Relaxed structures: CsYbCl3

In CsYbCl3, one Cs atom in 7 was replaced by K, Rb or Ba. All runs used one cell of 35 atoms, in which the atoms and the lattice relaxed.

CsYbCl3 (R-3m), relaxed in r2SCAN:
{"group": "R-3m", "cell": {"a": 7.652, "c": 9.362}, "sites": [["Cl", "9e", 0, 0.5, 0], ["Cs", "3a", 0, 0, 0], ["Yb", "3b", 0, 0, 0.5]]}

CsYbCl3 (started in R-3m), relaxed in PBEsol:
{"group": "Pm-3m", "cell": {"a": 5.345}, "sites": [["Cl", "3c", 0, 0.5, 0.5], ["Cs", "1a", 0, 0, 0], ["Yb", "1b", 0.5, 0.5, 0.5]]}

K substituting for Cs in CsYbCl3 (R-3m), 1 in 7, relaxed in r2SCAN:
{"group": "R-3", "cell": {"a": 20.205, "c": 9.36}, "sites": [["Cl", "9e", 0, 0.5, 0], ["Cl", "18f", 0.0234, 0.1182, 0.3314], ["Cl", "18f", 0.0235, 0.6184, 0.3348], ["Cl", "18f", 0.0704, 0.8585, 0.0007], ["Cs", "18f", 0.0475, 0.2376, 0.6672], ["K", "3a", 0, 0, 0], ["Yb", "3b", 0, 0, 0.5], ["Yb", "18f", 0.0476, 0.2379, 0.1665]]}

K substituting for Cs in CsYbCl3 (R-3m), 1 in 7, relaxed in PBEsol:
{"group": "R-3", "cell": {"a": 19.956, "c": 9.265}, "sites": [["Cl", "9e", 0, 0.5, 0], ["Cl", "18f", 0.0236, 0.1182, 0.3314], ["Cl", "18f", 0.0236, 0.6186, 0.3342], ["Cl", "18f", 0.0707, 0.8583, 0.0003], ["Cs", "18f", 0.0475, 0.2376, 0.6673], ["K", "3a", 0, 0, 0], ["Yb", "3b", 0, 0, 0.5], ["Yb", "18f", 0.0476, 0.2379, 0.1666]]}

Rb substituting for Cs in CsYbCl3 (R-3m), 1 in 7, relaxed in r2SCAN:
{"group": "R-3", "cell": {"a": 20.195, "c": 9.385}, "sites": [["Cl", "9e", 0, 0.5, 0], ["Cl", "18f", 0.0236, 0.1184, 0.3319], ["Cl", "18f", 0.0236, 0.6186, 0.3342], ["Cl", "18f", 0.0708, 0.8581, 0.0004], ["Cs", "18f", 0.0476, 0.2378, 0.667], ["Rb", "3a", 0, 0, 0], ["Yb", "3b", 0, 0, 0.5], ["Yb", "18f", 0.0476, 0.238, 0.1666]]}

Rb substituting for Cs in CsYbCl3 (R-3m), 1 in 7, relaxed in PBEsol:
{"group": "R-3", "cell": {"a": 19.96, "c": 9.274}, "sites": [["Cl", "9e", 0, 0.5, 0], ["Cl", "18f", 0.0236, 0.1185, 0.332], ["Cl", "18f", 0.0237, 0.6188, 0.3339], ["Cl", "18f", 0.0709, 0.8579, 0.0002], ["Cs", "18f", 0.0475, 0.2378, 0.6671], ["Rb", "3a", 0, 0, 0], ["Yb", "3b", 0, 0, 0.5], ["Yb", "18f", 0.0476, 0.238, 0.1666]]}

Rb substituting for Cs in CsYbCl3 (R-3m), 1 in 7, relaxed in r2SCAN+D4:
{"group": "R-3", "cell": {"a": 20.146, "c": 9.325}, "sites": [["Cl", "9e", 0, 0.5, 0], ["Cl", "18f", 0.0235, 0.1184, 0.3318], ["Cl", "18f", 0.0236, 0.6186, 0.3343], ["Cl", "18f", 0.0707, 0.8581, 0.0005], ["Cs", "18f", 0.0476, 0.2378, 0.667], ["Rb", "3a", 0, 0, 0], ["Yb", "3b", 0, 0, 0.5], ["Yb", "18f", 0.0476, 0.2379, 0.1665]]}

Ba substituting for Cs in CsYbCl3 (R-3m), 1 in 7, relaxed in r2SCAN:
{"group": "R-3", "cell": {"a": 20.146, "c": 9.423}, "sites": [["Ba", "3a", 0, 0, 0], ["Cl", "9e", 0, 0.5, 0], ["Cl", "18f", 0.0199, 0.1161, 0.3303], ["Cl", "18f", 0.0207, 0.6147, 0.3434], ["Cl", "18f", 0.0648, 0.8652, 0.006], ["Cs", "18f", 0.0467, 0.2365, 0.6657], ["Yb", "3b", 0, 0, 0.5], ["Yb", "18f", 0.0473, 0.2378, 0.1666]]}

Ba substituting for Cs in CsYbCl3 (R-3m), 1 in 7, relaxed in PBEsol:
{"group": "R-3", "cell": {"a": 20.008, "c": 9.221}, "sites": [["Ba", "3a", 0, 0, 0], ["Cl", "9e", 0, 0.5, 0], ["Cl", "18f", 0.0165, 0.1158, 0.3317], ["Cl", "18f", 0.019, 0.6116, 0.3515], ["Cl", "18f", 0.0612, 0.8664, 0.0126], ["Cs", "18f", 0.0457, 0.235, 0.6633], ["Yb", "3b", 0, 0, 0.5], ["Yb", "18f", 0.0471, 0.2377, 0.1653]]}

Ba substituting for Cs in CsYbCl3 (R-3m), 1 in 7, relaxed in r2SCAN+D4:
{"group": "R-3", "cell": {"a": 20.116, "c": 9.32}, "sites": [["Ba", "3a", 0, 0, 0], ["Cl", "9e", 0, 0.5, 0], ["Cl", "18f", 0.0192, 0.1164, 0.3308], ["Cl", "18f", 0.0205, 0.6142, 0.345], ["Cl", "18f", 0.0643, 0.8649, 0.0074], ["Cs", "18f", 0.0465, 0.2365, 0.664], ["Yb", "3b", 0, 0, 0.5], ["Yb", "18f", 0.0473, 0.2378, 0.1662]]}
